Relaxed structures: CrRh3

In CrRh3, one Rh atom in 24 was replaced by Ga or As. All runs used one cell of 32 atoms, in which the atoms and the lattice relaxed.

Ga substituting for Rh in CrRh3 (Pm-3m), 1 in 24, spin-polarized, relaxed in PBEsol:
{"group": "P4/mmm", "cell": {"a": 7.507, "c": 7.442}, "sites": [["Cr", "4j", 0.2558, 0.2558, 0], ["Cr", "4k", 0.2497, 0.2497, 0.5], ["Ga", "1a", 0, 0, 0], ["Rh", "1b", 0, 0, 0.5], ["Rh", "1c", 0.5, 0.5, 0], ["Rh", "1d", 0.5, 0.5, 0.5], ["Rh", "2e", 0, 0.5, 0.5], ["Rh", "2f", 0, 0.5, 0], ["Rh", "8s", 0, 0.2506, 0.2499], ["Rh", "8t", 0.2501, 0.5, 0.251]]}

Ga substituting for Rh in CrRh3 (Pm-3m), 1 in 24, spin-polarized, relaxed in r2SCAN (doubtful):
{"group": "P4/mmm", "cell": {"a": 7.6, "c": 7.526}, "sites": [["Cr", "4j", 0.255, 0.255, 0], ["Cr", "4k", 0.2495, 0.2495, 0.5], ["Ga", "1a", 0, 0, 0], ["Rh", "1b", 0, 0, 0.5], ["Rh", "1c", 0.5, 0.5, 0], ["Rh", "1d", 0.5, 0.5, 0.5], ["Rh", "2e", 0, 0.5, 0.5], ["Rh", "2f", 0, 0.5, 0], ["Rh", "8s", 0, 0.2501, 0.2494], ["Rh", "8t", 0.25, 0.5, 0.2505]]}

As substituting for Rh in CrRh3 (Pm-3m), 1 in 24, spin-polarized, relaxed in PBEsol:
{"group": "P4/mmm", "cell": {"a": 7.512, "c": 7.445}, "sites": [["As", "1a", 0, 0, 0], ["Cr", "4j", 0.257, 0.257, 0], ["Cr", "4k", 0.25, 0.25, 0.5], ["Rh", "1b", 0, 0, 0.5], ["Rh", "1c", 0.5, 0.5, 0], ["Rh", "1d", 0.5, 0.5, 0.5], ["Rh", "2e", 0, 0.5, 0.5], ["Rh", "2f", 0, 0.5, 0], ["Rh", "8s", 0, 0.2507, 0.2497], ["Rh", "8t", 0.25, 0.5, 0.251]]}

As substituting for Rh in CrRh3 (Pm-3m), 1 in 24, spin-polarized, relaxed in r2SCAN (doubtful):
{"group": "P4/mmm", "cell": {"a": 7.606, "c": 7.526}, "sites": [["As", "1a", 0, 0, 0], ["Cr", "4j", 0.2566, 0.2566, 0], ["Cr", "4k", 0.2499, 0.2499, 0.5], ["Rh", "1b", 0, 0, 0.5], ["Rh", "1c", 0.5, 0.5, 0], ["Rh", "1d", 0.5, 0.5, 0.5], ["Rh", "2e", 0, 0.5, 0.5], ["Rh", "2f", 0, 0.5, 0], ["Rh", "8s", 0, 0.2504, 0.2494], ["Rh", "8t", 0.2501, 0.5, 0.2506]]}
